Relaxed structures: Ag3Sb

In Ag3Sb, every Ag atom was replaced by Li or Na. Each began in the structure of Ag3Sb, and the atoms and the lattice relaxed within its symmetry.

Ag3Sb (Pmm2), relaxed in LDA (SIESTA):
{"group": "Pmm2", "cell": {"a": 3.102, "b": 4.646, "c": 5.06}, "sites": [["Ag", "1b", 0, 0.5, 0.3522], ["Ag", "1c", 0.5, 0, 0.4996], ["Ag", "1d", 0.5, 0.5, 0.8242], ["Sb", "1a", 0, 0, 0.004]]}

Li3Sb (P4/mmm), relaxed in PBEsol (VASP):
{"group": "P4/mmm", "cell": {"a": 4.145, "c": 4.174}, "sites": [["Li", "1c", 0.5, 0.5, 0], ["Li", "2e", 0, 0.5, 0.5], ["Sb", "1a", 0, 0, 0]]}

Li3Sb (P4/mmm), relaxed in LDA (SIESTA):
{"group": "P4/mmm", "cell": {"a": 4.103, "c": 4.124}, "sites": [["Li", "1c", 0.5, 0.5, 0], ["Li", "2e", 0, 0.5, 0.5], ["Sb", "1a", 0, 0, 0]]}

Na3Sb (Pmm2), unstable to distortion according to a learned potential, relaxed in PBEsol (VASP):
{"group": "Pmm2", "cell": {"a": 3.426, "b": 5.418, "c": 6.026}, "sites": [["Na", "1b", 0, 0.5, 0.3045], ["Na", "1c", 0.5, 0, 0.5156], ["Na", "1d", 0.5, 0.5, 0.8472], ["Sb", "1a", 0, 0, 0.0126]]}

Na3Sb (Pmm2), unstable to distortion according to a learned potential, relaxed in LDA (SIESTA):
{"group": "Pmm2", "cell": {"a": 3.389, "b": 5.328, "c": 5.879}, "sites": [["Na", "1b", 0, 0.5, 0.3082], ["Na", "1c", 0.5, 0, 0.5135], ["Na", "1d", 0.5, 0.5, 0.8477], ["Sb", "1a", 0, 0, 0.0106]]}

Na3Sb (Pmm2), held on the lattice of Ag3Sb, relaxed in PBEsol (VASP):
{"group": "Pmm2", "cell": {"a": 3.152, "b": 4.682, "c": 5.103}, "sites": [["Na", "1b", 0, 0.5, 0.3462], ["Na", "1c", 0.5, 0, 0.4904], ["Na", "1d", 0.5, 0.5, 0.8543], ["Sb", "1a", 0, 0, 0.9891]]}

Na3Sb (Pmm2), held on the lattice of Ag3Sb, relaxed in LDA (SIESTA):
{"group": "Pmm2", "cell": {"a": 3.1, "b": 4.647, "c": 5.062}, "sites": [["Na", "1b", 0, 0.5, 0.3446], ["Na", "1c", 0.5, 0, 0.4932], ["Na", "1d", 0.5, 0.5, 0.8505], ["Sb", "1a", 0, 0, 0.9917]]}
